Relaxed structures: MoSTe

Biaxial strain was applied to MoSTe in the (0001) plane. Positive strain is tensile. Indices refer to the conventional cell of the ordered crystal (P3m1). The atoms and the rest of the lattice relaxed, so that the only stress is the imposed one.

MoSTe (P3m1), -1% biaxial strain in the (0001) plane, relaxed in PBE+D3(BJ) (VASP):
{"group": "P3m1", "cell": {"a": 3.287, "c": 25.837}, "sites": [["Mo", "1a", 0, 0, 0.132], ["Mo", "1a", 0, 0, 0.6307], ["Mo", "1c", "2/3", "1/3", 0.3568], ["Mo", "1c", "2/3", "1/3", 0.8806], ["S", "1a", 0, 0, 0.2995], ["S", "1a", 0, 0, 0.8218], ["S", "1a", 0, 0, 0.9392], ["S", "1c", "2/3", "1/3", 0.1892], ["Te", "1a", 0, 0, 0.4315], ["Te", "1c", "2/3", "1/3", 0.0572], ["Te", "1c", "2/3", "1/3", 0.5571], ["Te", "1c", "2/3", "1/3", 0.7044]]}

MoSTe (P3m1), -0.5% biaxial strain in the (0001) plane, relaxed in PBE+D3(BJ) (VASP):
{"group": "P3m1", "cell": {"a": 3.303, "c": 25.78}, "sites": [["Mo", "1a", 0, 0, 0.132], ["Mo", "1a", 0, 0, 0.6306], ["Mo", "1c", "2/3", "1/3", 0.3568], ["Mo", "1c", "2/3", "1/3", 0.8806], ["S", "1a", 0, 0, 0.2996], ["S", "1a", 0, 0, 0.8219], ["S", "1a", 0, 0, 0.9391], ["S", "1c", "2/3", "1/3", 0.1891], ["Te", "1a", 0, 0, 0.4314], ["Te", "1c", "2/3", "1/3", 0.0573], ["Te", "1c", "2/3", "1/3", 0.5571], ["Te", "1c", "2/3", "1/3", 0.7043]]}

MoSTe (P3m1), +0.5% biaxial strain in the (0001) plane, relaxed in PBE+D3(BJ) (VASP):
{"group": "P3m1", "cell": {"a": 3.336, "c": 25.671}, "sites": [["Mo", "1a", 0, 0, 0.132], ["Mo", "1a", 0, 0, 0.6306], ["Mo", "1c", "2/3", "1/3", 0.3569], ["Mo", "1c", "2/3", "1/3", 0.8806], ["S", "1a", 0, 0, 0.2999], ["S", "1a", 0, 0, 0.8221], ["S", "1a", 0, 0, 0.939], ["S", "1c", "2/3", "1/3", 0.1889], ["Te", "1a", 0, 0, 0.4313], ["Te", "1c", "2/3", "1/3", 0.0575], ["Te", "1c", "2/3", "1/3", 0.5573], ["Te", "1c", "2/3", "1/3", 0.704]]}

MoSTe (P3m1), +1% biaxial strain in the (0001) plane, relaxed in PBE+D3(BJ) (VASP):
{"group": "P3m1", "cell": {"a": 3.353, "c": 25.617}, "sites": [["Mo", "1a", 0, 0, 0.132], ["Mo", "1a", 0, 0, 0.6306], ["Mo", "1c", "2/3", "1/3", 0.3569], ["Mo", "1c", "2/3", "1/3", 0.8806], ["S", "1a", 0, 0, 0.3001], ["S", "1a", 0, 0, 0.8222], ["S", "1a", 0, 0, 0.9389], ["S", "1c", "2/3", "1/3", 0.1887], ["Te", "1a", 0, 0, 0.4313], ["Te", "1c", "2/3", "1/3", 0.0575], ["Te", "1c", "2/3", "1/3", 0.5575], ["Te", "1c", "2/3", "1/3", 0.7039]]}

MoSTe (P3m1), +1% biaxial strain in the (0001) plane, other dimensions held, relaxed in PBE+D3(BJ) (VASP):
{"group": "P3m1", "cell": {"a": 3.353, "c": 25.725}, "sites": [["Mo", "1a", 0, 0, 0.1319], ["Mo", "1a", 0, 0, 0.6305], ["Mo", "1c", "2/3", "1/3", 0.3569], ["Mo", "1c", "2/3", "1/3", 0.8806], ["S", "1a", 0, 0, 0.3003], ["S", "1a", 0, 0, 0.8224], ["S", "1a", 0, 0, 0.9387], ["S", "1c", "2/3", "1/3", 0.1885], ["Te", "1a", 0, 0, 0.431], ["Te", "1c", "2/3", "1/3", 0.0578], ["Te", "1c", "2/3", "1/3", 0.5577], ["Te", "1c", "2/3", "1/3", 0.7036]]}
